Relaxed structures: IrCo4

One point defect at a time was put into IrCo4: Co vacancy (next to 12 Co); H interstitial. The perfect cell has 25 atoms. Its lattice was held, and the atoms relaxed.

A neutral Co vacancy (next to 12 Co) in IrCo4 (I4/mmm), 25-atom cell, spin-polarized, relaxed in PBEsol:
{"group": "I4", "cell": {"a": 5.727, "c": 17.095}, "sites": [["Co", "2a", 0, 0, 0.3008], ["Co", "2a", 0, 0, 0.494], ["Co", "2a", 0, 0, 0.7074], ["Co", "8c", 0.092, 0.2968, 0.3976], ["Co", "8c", 0.0977, 0.3032, 0.2079], ["Co", "8c", 0.0983, 0.2935, 0.8053], ["Co", "8c", 0.0984, 0.2941, 0.9904], ["Ir", "2a", 0, 0, 0.0994], ["Ir", "8c", 0.0994, 0.3008, 0.5989]]}

A neutral H interstitial in IrCo4 (I4/mmm), 25-atom cell, spin-polarized, relaxed in PBEsol:
{"group": "I4", "cell": {"a": 5.727, "c": 17.095}, "sites": [["Co", "2a", 0, 0, 0.089], ["Co", "2a", 0, 0, 0.3024], ["Co", "2a", 0, 0, 0.494], ["Co", "2a", 0, 0, 0.9032], ["Co", "8c", 0.0997, 0.2989, 0.3989], ["Co", "8c", 0.1005, 0.3012, 0.5892], ["Co", "8c", 0.101, 0.3018, 0.9939], ["Co", "8c", 0.1015, 0.3049, 0.8027], ["H", "2a", 0, 0, 0.8048], ["Ir", "2a", 0, 0, 0.6921], ["Ir", "8c", 0.0985, 0.2998, 0.1957]]}
